Computed properties of AlInAu2Sb4 (P222)

This crystal was modelled from InGaSb2 (C222; itself made from InSb by substitution) by making a 1 + 1 superlattice of In and Al (010) planes ({110} on the underlying tetragonal axes), then replacing Ga by Au.

Method
PBEsol: plane-wave DFT (VASP), gave the structure
PET-OMat-S: machine-learned potential, relaxed for itself
r2SCAN: meta-GGA DFT (VASP), relaxed for itself

Computing times, on virtual CPUs of a shared Intel Xeon server
Method | k-points | One run
PBEsol (VASP) | 12×5×5 | 4.8 min on 1 CPU
r2SCAN (VASP) | 12×5×5 | 3.6 min on 6 CPUs
PET-OMat-S | n/a | under 1 s on 1 CPU
One run is the wall time to compute the 8-atom cell from scratch, at fixed geometry with those k-points, plus any analysis of its bands, orbitals and charges, which differs between methods.

A machine-learned potential finds that this structure, once disturbed, distorts and gains at least 37 meV per atom. The density of states is a broadened average over interpolated bands, and can be 20% or more from the value at the Fermi level itself.

Structure
data_AlInAu2Sb4
_symmetry_space_group_name_H-M 'P222'
_symmetry_Int_Tables_number 16
_cell_length_a 3.125
_cell_length_b 7.705
_cell_length_c 7.767
_cell_angle_alpha 90
_cell_angle_beta 90
_cell_angle_gamma 90
loop_
_atom_site_label
_atom_site_fract_x
_atom_site_fract_y
_atom_site_fract_z
Au1 0.5 0 0
Au2 0 0 0.5
Al1 0 0.5 0
In1 0.5 0.5 0.5
Sb1 0.2219 0.2374 0.2416

Stability
At 0 K, PET-OMat-S finds it unstable, with imaginary vibration at the zone centre (down to 33i cm⁻¹). In PBEsol it is unstable against its elements.

Properties
Method | Formation energy (eV/atom) | Volume per atom (Å³) | Density of states at E_F (states/eV per atom)
PBEsol | 0.043 | 23.37 | 0.50
PET-OMat-S | 0.065 | 24.66 | n/a
r2SCAN | 0.074 | 24.09 | 0.47

It has no band gap in PBEsol, and the states at the Fermi level are mainly Sb p and Au d.